Relaxed structures: Zr2N2O

Biaxial strain was applied to Zr2N2O in the (100) plane. Positive strain is tensile. Indices refer to the conventional cell of the ordered crystal (I4/mmm). The atoms and the rest of the lattice relaxed, so that the only stress is the imposed one.

Zr2N2O (I4/mmm), relaxed in SCAN+rVV10 (VASP):
{"group": "I4/mmm", "cell": {"a": 4.004, "c": 11.038}, "sites": [["N", "4d", 0, 0.5, 0.25], ["O", "2b", 0, 0, 0.5], ["Zr", "4e", 0, 0, 0.3225]]}

Zr2N2O (I4/mmm), +1% biaxial strain in the (100) plane, relaxed in PBEsol (VASP):
{"group": "Immm", "cell": {"a": 3.937, "b": 4.032, "c": 11.131}, "sites": [["N", "4i", 0, 0, 0.2533], ["O", "2b", 0, 0.5, 0.5], ["Zr", "4j", 0, 0.5, 0.3232]]}

Zr2N2O (I4/mmm), +1% biaxial strain in the (100) plane, relaxed in SCAN+rVV10 (VASP):
{"group": "Immm", "cell": {"a": 3.949, "b": 4.044, "c": 11.148}, "sites": [["N", "4i", 0, 0, 0.2532], ["O", "2b", 0, 0.5, 0.5], ["Zr", "4j", 0, 0.5, 0.3233]]}

Zr2N2O (I4/mmm), +2% biaxial strain in the (100) plane, relaxed in PBEsol (VASP):
{"group": "Immm", "cell": {"a": 3.882, "b": 4.072, "c": 11.242}, "sites": [["N", "4i", 0, 0, 0.2437], ["O", "2d", 0, 0.5, 0], ["Zr", "4j", 0, 0.5, 0.1761]]}

Zr2N2O (I4/mmm), +2% biaxial strain in the (100) plane, relaxed in SCAN+rVV10 (VASP):
{"group": "Immm", "cell": {"a": 3.892, "b": 4.084, "c": 11.259}, "sites": [["N", "4i", 0, 0, 0.2564], ["O", "2b", 0, 0.5, 0.5], ["Zr", "4j", 0, 0.5, 0.3241]]}

Zr2N2O (I4/mmm), +3% biaxial strain in the (100) plane, relaxed in PBEsol (VASP):
{"group": "Immm", "cell": {"a": 3.831, "b": 4.112, "c": 11.352}, "sites": [["N", "4i", 0, 0, 0.2589], ["O", "2b", 0, 0.5, 0.5], ["Zr", "4j", 0, 0.5, 0.3246]]}

Zr2N2O (I4/mmm), +3% biaxial strain in the (100) plane, relaxed in LDA (GPAW):
{"group": "Immm", "cell": {"a": 3.791, "b": 4.068, "c": 11.209}, "sites": [["N", "4i", 0, 0, 0.2589], ["O", "2b", 0, 0.5, 0.5], ["Zr", "4j", 0, 0.5, 0.3248]]}

Zr2N2O (I4/mmm), +3% biaxial strain in the (100) plane, relaxed in SCAN+rVV10 (VASP):
{"group": "Immm", "cell": {"a": 3.842, "b": 4.124, "c": 11.369}, "sites": [["N", "4i", 0, 0, 0.2587], ["O", "2b", 0, 0.5, 0.5], ["Zr", "4j", 0, 0.5, 0.3248]]}

Zr2N2O (I4/mmm), +3% biaxial strain in the (100) plane, other dimensions held, relaxed in PBEsol (VASP):
{"group": "Immm", "cell": {"a": 3.992, "b": 4.112, "c": 11.352}, "sites": [["N", "4i", 0, 0, 0.2533], ["O", "2b", 0, 0.5, 0.5], ["Zr", "4j", 0, 0.5, 0.3233]]}

Zr2N2O (I4/mmm), +3% biaxial strain in the (100) plane, other dimensions held, relaxed in SCAN+rVV10 (VASP):
{"group": "Immm", "cell": {"a": 4.004, "b": 4.124, "c": 11.369}, "sites": [["N", "4i", 0, 0, 0.2531], ["O", "2b", 0, 0.5, 0.5], ["Zr", "4j", 0, 0.5, 0.3235]]}
